Monoclinic Cu2CdSiTe3S from first principles

Cu2CdSiTe3S was built from Cu2CdSiS4 (I-42m) by replacing 75% of the S by Te in an ordered pattern.

How was it computed?
Structure relaxed by HSE06 in a DFT program. Relaxed separately: r2SCAN and the machine-learned potential MACE-MPA-0+D3(BJ).

Computing times, on virtual CPUs of a shared Intel Xeon server
Method | k-points | One run
HSE06 | 3×3×3 | 4 min on 1 CPU
r2SCAN | 7×7×7 | 3.1 min on 4 CPUs
MACE-MPA-0+D3(BJ) | n/a | under 1 s on 1 CPU
One run is the wall time to compute the 8-atom cell from scratch, at fixed geometry with those k-points, plus any analysis of its bands, orbitals and charges, which differs between methods. Semilocal runs correct the energies, forces and stresses of HSE06 for a coarse k-mesh, and a single run's time leaves them out.

Spin-orbit coupling is left out of the properties listed below, though the crystal holds Te. The formation energy's elemental references include the S8 molecule. The HSE06 k-mesh is coarse, which can put its gap about 0.05 eV off.

Where are the atoms?
data_Cu2CdSiTe3S
_symmetry_space_group_name_H-M 'Cm'
_symmetry_Int_Tables_number 8
_cell_length_a 8.435
_cell_length_b 8.523
_cell_length_c 7.053
_cell_angle_alpha 90
_cell_angle_beta 125.41
_cell_angle_gamma 90
loop_
_atom_site_label
_atom_site_fract_x
_atom_site_fract_y
_atom_site_fract_z
Si1 0.4901 0 0.0172
Te1 0.3698 0.2285 0.739
Te2 0.8591 0 0.2808
S1 0.4003 0 0.2499
Cu1 0.4962 0.2241 0.4792
Cd1 0.0184 0 0.0158

What is known of its stability?
At 0 K, HSE06 finds no imaginary vibration at the zone centre. Its HSE06 energy of mixing from Cu2CdSiS4 and Cu2CdSiTe4 in the I-42m structure is +27 meV/atom.

What does the calculation predict?
Property | HSE06 | r2SCAN | MACE-MPA-0+D3(BJ)
Band gap (eV) | 1.36 | 0.75 | n/a
Formation energy (eV/atom) | −0.374 | −0.311 | −0.201
Volume per atom (Å³) | 25.83 | 25.54 | 25.33
Bulk modulus (GPa) | n/a | n/a | 56
Harmonic-mean hole mass (m_e) | n/a | 0.25 | n/a
Shear modulus (GPa) | n/a | n/a | 18

In HSE06 the gap is direct. PBEsol in a DFT program disagrees on the band gap, giving 0.40 eV.